Relaxed structures: Hf4CuGa

Films of Hf4CuGa with (101) faces were cut to different thicknesses. Each has the bulk's composition, and bare surfaces. The in-plane lattice was held at the bulk's, and all atoms relaxed.

The (101) surface of Hf4CuGa (P4/mcc), 4.0 Å film, relaxed in r2SCAN:
12
Lattice="6.6063 0 0 0 8.4333 0 0 0 15.818" pbc="T T F"
Hf 4.07 0.831 6.645
Ga 3.345 6.547 6.734
Cu 6.596 2.304 6.811
Hf 0.937 4.918 6.846
Hf 1.052 8.202 7.304
Hf 4.415 3.979 7.384
Hf 2.192 2.338 8.434
Hf 5.554 6.548 8.514
Hf 5.669 1.399 8.972
Cu 0.011 4.013 9.007
Ga 3.261 8.203 9.084
Hf 2.536 5.486 9.173

The (101) surface of Hf4CuGa (P4/mcc), 4.0 Å film, relaxed in PBEsol:
12
Lattice="6.6 0 0 0 8.3468 0 0 0 15.818" pbc="T T F"
Hf 4.07 0.833 6.665
Ga 3.341 6.477 6.718
Cu 6.596 2.28 6.832
Hf 0.963 4.872 6.835
Hf 1.057 8.116 7.338
Hf 4.4 3.933 7.381
Hf 2.2 2.319 8.437
Hf 5.543 6.483 8.48
Hf 5.637 1.381 8.983
Cu 0.004 3.972 8.986
Ga 3.259 8.122 9.1
Hf 2.53 5.42 9.153

The (101) surface of Hf4CuGa (P4/mcc), 6.1 Å film, relaxed in r2SCAN:
18
Lattice="6.6063 0 0 0 8.4333 0 0 0 17.8378" pbc="T T F"
Hf 4.29 0.816 6.673
Hf 1.037 4.911 6.736
Ga 3.308 6.633 6.679
Cu 6.566 2.373 6.884
Hf 4.378 4.04 7.345
Hf 0.981 8.322 7.317
Hf 2.344 2.415 8.577
Hf 5.598 6.593 8.566
Cu 0.01 3.948 8.919
Ga 3.244 8.165 8.919
Hf 5.598 1.303 9.272
Hf 2.344 5.481 9.261
Hf 4.378 3.856 10.493
Hf 0.981 8.007 10.521
Cu 6.566 5.524 10.954
Hf 1.037 2.985 11.102
Ga 3.308 1.263 11.159
Hf 4.29 7.08 11.165

The (101) surface of Hf4CuGa (P4/mcc), 6.1 Å film, relaxed in PBEsol:
18
Lattice="6.6 0 0 0 8.3468 0 0 0 17.8378" pbc="T T F"
Hf 4.291 0.838 6.7
Ga 3.312 6.572 6.705
Hf 1.039 4.901 6.765
Cu 6.576 2.362 6.906
Hf 0.968 8.234 7.339
Hf 4.363 4.002 7.375
Hf 2.336 2.386 8.571
Hf 5.594 6.516 8.572
Cu 0.004 3.908 8.919
Ga 3.238 8.081 8.919
Hf 5.594 1.299 9.266
Hf 2.336 5.429 9.267
Hf 4.363 3.813 10.463
Hf 0.968 7.928 10.499
Cu 6.576 5.453 10.932
Ga 3.312 1.243 11.132
Hf 1.039 2.914 11.073
Hf 4.291 6.977 11.137

The (101) surface of Hf4CuGa (P4/mcc), 8.1 Å film, relaxed in r2SCAN:
24
Lattice="6.6063 0 0 0 8.4333 0 0 0 19.8576" pbc="T T F"
Hf 4.167 0.83 6.64
Ga 3.314 6.605 6.699
Hf 0.945 4.908 6.763
Cu 6.497 2.361 6.861
Hf 1.017 8.284 7.298
Hf 4.356 4.022 7.439
Hf 2.218 2.358 8.546
Hf 5.615 6.606 8.535
Cu 6.586 3.987 8.934
Ga 3.276 8.14 8.907
Hf 5.599 1.344 9.242
Hf 2.297 5.529 9.257
Hf 4.309 3.946 10.601
Hf 1.007 8.132 10.616
Cu 0.021 5.488 10.923
Ga 3.33 1.335 10.951
Hf 0.991 2.87 11.323
Hf 4.389 7.118 11.312
Hf 2.25 5.454 12.419
Hf 5.59 1.191 12.56
Cu 0.11 7.115 12.997
Hf 5.661 4.568 13.095
Hf 2.44 0.212 13.218
Ga 3.292 2.871 13.159

The (101) surface of Hf4CuGa (P4/mcc), 8.1 Å film, relaxed in PBEsol:
24
Lattice="6.6 0 0 0 8.3468 0 0 0 19.8576" pbc="T T F"
Hf 4.155 0.867 6.682
Ga 3.321 6.555 6.722
Hf 0.957 4.896 6.802
Cu 6.497 2.359 6.898
Hf 1.013 8.218 7.325
Hf 4.344 3.998 7.478
Hf 5.607 6.547 8.541
Hf 2.206 2.34 8.556
Ga 3.272 8.059 8.923
Cu 6.577 3.943 8.952
Hf 5.598 1.335 9.259
Hf 2.291 5.471 9.273
Hf 4.309 3.907 10.585
Hf 1.002 8.043 10.599
Ga 3.327 1.319 10.934
Cu 0.023 5.435 10.906
Hf 0.993 2.832 11.317
Hf 4.394 7.038 11.302
Hf 2.256 5.38 12.38
Hf 5.587 1.16 12.532
Cu 0.103 7.019 12.96
Ga 3.279 2.824 13.136
Hf 5.643 4.483 13.055
Hf 2.445 0.164 13.176
